Relaxed structures: Ti3SeS2

Films of Ti3SeS2 with (010) faces were cut to different thicknesses. Each has the bulk's composition, and bare surfaces. Indices refer to the conventional cell of the ordered crystal (Cm). On the hexagonal axes of the simpler crystal in which S and Se aren't told apart, (010) is of the type {11-20}. The in-plane lattice was held at the bulk's, and all atoms relaxed.

The (010) surface of Ti3SeS2 (Cm), 4.9 Å film, relaxed in PBEsol:
18
Lattice="6.5262 0 0 -1.6971 8.4565 0 0 0 16.2699" pbc="T T F"
Se 4.776 2.903 6.085
S -0.032 5.629 6.359
S 1.585 8.415 6.364
Ti 5.523 0.652 6.844
Ti 2.224 6.133 6.831
Ti 0.647 3.377 6.86
S 0.919 1.344 8.135
Ti 3.431 1.724 8.135
S 2.566 4.128 8.135
Ti 5.094 4.546 8.135
Se 4.19 6.98 8.135
Ti 0.233 7.394 8.135
Ti 5.523 0.652 9.426
Ti 0.647 3.377 9.41
Ti 2.224 6.133 9.439
S -0.032 5.629 9.911
S 1.585 8.415 9.905
Se 4.776 2.903 10.185

The (010) surface of Ti3SeS2 (Cm), 6.5 Å film, relaxed in PBEsol:
24
Lattice="6.5262 0 0 -1.6971 8.4565 0 0 0 17.9048" pbc="T T F"
Se 4.81 2.881 6.107
S -0.027 5.62 6.377
S 1.595 8.421 6.389
Ti 5.516 0.642 6.906
Ti 0.641 3.379 6.936
Ti 2.204 6.157 6.882
Ti 3.271 1.804 8.094
S 2.526 4.17 8.142
Ti 4.961 4.656 8.071
Ti 0.088 7.471 8.123
S 0.879 1.354 8.16
Se 4.122 7.001 8.153
S 0.03 5.583 9.745
Ti 5.809 0.428 9.834
Se 4.97 2.773 9.752
Ti 0.936 3.243 9.781
Ti 2.422 6.032 9.811
S 1.677 8.399 9.763
Ti 3.053 1.929 11.022
Ti 4.667 4.87 10.998
Ti -0.208 7.607 10.969
S 0.821 1.392 11.528
S 2.444 4.193 11.516
Se 3.961 7.109 11.797

The (010) surface of Ti3SeS2 (Cm), 8.2 Å film, relaxed in PBEsol:
30
Lattice="6.5262 0 0 -1.6971 8.4565 0 0 0 19.5398" pbc="T T F"
Se 4.76 2.917 6.113
S -0.068 5.643 6.403
S 1.569 8.429 6.411
Ti 2.17 6.152 6.849
Ti 5.503 0.673 6.874
Ti 0.608 3.398 6.923
S 0.882 1.361 8.142
Ti 3.294 1.791 8.109
S 2.519 4.172 8.141
Ti 4.975 4.65 8.103
Se 4.112 7.006 8.115
Ti 0.093 7.464 8.158
Ti 5.778 0.46 9.77
Se 4.917 2.791 9.77
Ti 0.894 3.263 9.77
S 0.009 5.596 9.77
Ti 2.395 6.045 9.77
S 1.634 8.424 9.77
S 0.882 1.361 11.398
Ti 3.294 1.791 11.43
S 2.519 4.172 11.399
Ti 4.975 4.65 11.436
Se 4.112 7.006 11.424
Ti 0.093 7.464 11.382
Ti 0.608 3.398 12.617
Ti 5.503 0.673 12.666
Ti 2.17 6.152 12.691
S -0.068 5.643 13.137
S 1.569 8.429 13.129
Se 4.76 2.917 13.427

The (010) surface of Ti3SeS2 (Cm), 9.8 Å film, relaxed in PBEsol:
36
Lattice="6.5262 0 0 -1.6971 8.4565 0 0 0 21.1747" pbc="T T F"
Se 4.753 2.925 6.115
S -0.077 5.645 6.395
S 1.55 8.441 6.398
Ti 2.161 6.164 6.846
Ti 5.485 0.675 6.858
Ti 0.611 3.4 6.899
S 0.866 1.367 8.138
Ti 3.274 1.796 8.102
S 2.505 4.177 8.141
Ti 4.962 4.662 8.099
Se 4.108 7.016 8.108
Ti 0.088 7.47 8.149
Ti 5.774 0.467 9.774
Se 4.907 2.799 9.764
Ti 0.886 3.261 9.779
S 0.004 5.599 9.782
Ti 2.392 6.048 9.768
S 1.629 8.425 9.781
S 0.853 1.371 11.393
Ti 3.24 1.819 11.407
S 2.478 4.197 11.394
Ti 4.925 4.695 11.4
Se 4.058 7.027 11.41
Ti 0.038 7.489 11.396
Ti 0.937 3.242 13.025
S 0.017 5.595 13.036
S 1.656 8.405 13.034
Ti 5.81 0.434 13.076
Se 4.956 2.788 13.067
Ti 2.425 6.024 13.073
Ti 3.01 1.936 14.328
Ti 4.637 4.903 14.317
Ti -0.238 7.629 14.276
S 0.772 1.417 14.78
S 2.398 4.213 14.777
Se 3.905 7.153 15.06
